Relaxed structures: Pt2AgCu4

In Pt2AgCu4, every Pt atom was replaced by Al, Ru or Ir. Each began in the structure of Pt2AgCu4, and the atoms and the lattice relaxed within its symmetry.

Pt2AgCu4 (R3m), relaxed in r2SCAN (VASP):
{"group": "R3m", "cell": {"a": 2.703, "c": 45.204}, "sites": [["Ag", "3a", 0, 0, 0.9971], ["Cu", "3a", 0, 0, 0.1424], ["Cu", "3a", 0, 0, 0.2811], ["Cu", "3a", 0, 0, 0.4327], ["Cu", "3a", 0, 0, 0.5712], ["Pt", "3a", 0, 0, 0.7186], ["Pt", "3a", 0, 0, 0.8568]]}

Pt2AgCu4 (R3m), relaxed in PBEsol (VASP):
{"group": "R3m", "cell": {"a": 2.685, "c": 44.901}, "sites": [["Ag", "3a", 0, 0, 0.9973], ["Cu", "3a", 0, 0, 0.1424], ["Cu", "3a", 0, 0, 0.2815], ["Cu", "3a", 0, 0, 0.4324], ["Cu", "3a", 0, 0, 0.5714], ["Pt", "3a", 0, 0, 0.7182], ["Pt", "3a", 0, 0, 0.8569]]}

Al2AgCu4 (R3m), relaxed in PBEsol (VASP):
{"group": "R3m", "cell": {"a": 2.721, "c": 43.598}, "sites": [["Ag", "3a", 0, 0, 0.9987], ["Al", "3a", 0, 0, 0.7185], ["Al", "3a", 0, 0, 0.8567], ["Cu", "3a", 0, 0, 0.1436], ["Cu", "3a", 0, 0, 0.2813], ["Cu", "3a", 0, 0, 0.4314], ["Cu", "3a", 0, 0, 0.5698]]}

Ru2AgCu4 (R3m), relaxed in PBEsol (VASP):
{"group": "R3m", "cell": {"a": 2.629, "c": 45.082}, "sites": [["Ag", "3a", 0, 0, 0.002], ["Cu", "3a", 0, 0, 0.4294], ["Cu", "3a", 0, 0, 0.5682], ["Cu", "3a", 0, 0, 0.7185], ["Cu", "3a", 0, 0, 0.857], ["Ru", "3a", 0, 0, 0.1432], ["Ru", "3a", 0, 0, 0.2816]]}

Ir2AgCu4 (R3m), relaxed in PBEsol (VASP):
{"group": "R3m", "cell": {"a": 2.656, "c": 44.946}, "sites": [["Ag", "3a", 0, 0, 0.0024], ["Cu", "3a", 0, 0, 0.4291], ["Cu", "3a", 0, 0, 0.5678], ["Cu", "3a", 0, 0, 0.7186], ["Cu", "3a", 0, 0, 0.8573], ["Ir", "3a", 0, 0, 0.1432], ["Ir", "3a", 0, 0, 0.2816]]}
